Relaxed structures: AgBiSe2

Hydrostatic pressure was applied to AgBiSe2. The atoms and the lattice relaxed at each pressure.

AgBiSe2 (R-3m), unstable to distortion according to a learned potential, relaxed in HSE06 (VASP):
{"group": "R-3m", "cell": {"a": 4.163, "c": 19.878}, "sites": [["Ag", "3a", 0, 0, 0], ["Bi", "3b", 0, 0, 0.5], ["Se", "6c", 0, 0, 0.2523]]}

AgBiSe2 (R-3m), unstable to distortion according to a learned potential, relaxed in r2SCAN+rVV10 (VASP):
{"group": "R-3m", "cell": {"a": 4.155, "c": 19.628}, "sites": [["Ag", "3a", 0, 0, 0], ["Bi", "3b", 0, 0, 0.5], ["Se", "6c", 0, 0, 0.2545]]}

AgBiSe2 (R-3m), at 1.5 GPa, relaxed in HSE06 (VASP):
{"group": "R-3m", "cell": {"a": 4.139, "c": 19.629}, "sites": [["Ag", "3a", 0, 0, 0], ["Bi", "3b", 0, 0, 0.5], ["Se", "6c", 0, 0, 0.2531]]}

AgBiSe2 (R-3m), at 1.5 GPa, relaxed in PBEsol (GPAW):
{"group": "R-3m", "cell": {"a": 4.111, "c": 19.059}, "sites": [["Ag", "3a", 0, 0, 0], ["Bi", "3b", 0, 0, 0.5], ["Se", "6c", 0, 0, 0.2571]]}

AgBiSe2 (R-3m), at 1.5 GPa, relaxed in r2SCAN (VASP):
{"group": "R-3m", "cell": {"a": 4.145, "c": 19.579}, "sites": [["Ag", "3a", 0, 0, 0], ["Bi", "3b", 0, 0, 0.5], ["Se", "6c", 0, 0, 0.2546]]}

AgBiSe2 (R-3m), at 3 GPa, relaxed in HSE06 (VASP):
{"group": "R-3m", "cell": {"a": 4.117, "c": 19.407}, "sites": [["Ag", "3a", 0, 0, 0], ["Bi", "3b", 0, 0, 0.5], ["Se", "6c", 0, 0, 0.2537]]}

AgBiSe2 (R-3m), at 3 GPa, relaxed in PBEsol (GPAW):
{"group": "R-3m", "cell": {"a": 4.093, "c": 18.874}, "sites": [["Ag", "3a", 0, 0, 0], ["Bi", "3b", 0, 0, 0.5], ["Se", "6c", 0, 0, 0.2575]]}

AgBiSe2 (R-3m), at 3 GPa, relaxed in r2SCAN (VASP):
{"group": "R-3m", "cell": {"a": 4.123, "c": 19.388}, "sites": [["Ag", "3a", 0, 0, 0], ["Bi", "3b", 0, 0, 0.5], ["Se", "6c", 0, 0, 0.255]]}

AgBiSe2 (R-3m), at 6 GPa, relaxed in HSE06 (VASP):
{"group": "R-3m", "cell": {"a": 4.08, "c": 19.021}, "sites": [["Ag", "3a", 0, 0, 0], ["Bi", "3b", 0, 0, 0.5], ["Se", "6c", 0, 0, 0.2547]]}

AgBiSe2 (R-3m), at 6 GPa, relaxed in PBEsol (GPAW):
{"group": "R-3m", "cell": {"a": 4.064, "c": 18.519}, "sites": [["Ag", "3a", 0, 0, 0], ["Bi", "3b", 0, 0, 0.5], ["Se", "6c", 0, 0, 0.2581]]}

AgBiSe2 (R-3m), at 6 GPa, relaxed in r2SCAN (VASP):
{"group": "R-3m", "cell": {"a": 4.085, "c": 19.05}, "sites": [["Ag", "3a", 0, 0, 0], ["Bi", "3b", 0, 0, 0.5], ["Se", "6c", 0, 0, 0.2559]]}

AgBiSe2 (R-3m), at 6 GPa, relaxed in r2SCAN+rVV10 (VASP):
{"group": "R-3m", "cell": {"a": 4.075, "c": 18.919}, "sites": [["Ag", "3a", 0, 0, 0], ["Bi", "3b", 0, 0, 0.5], ["Se", "6c", 0, 0, 0.2563]]}
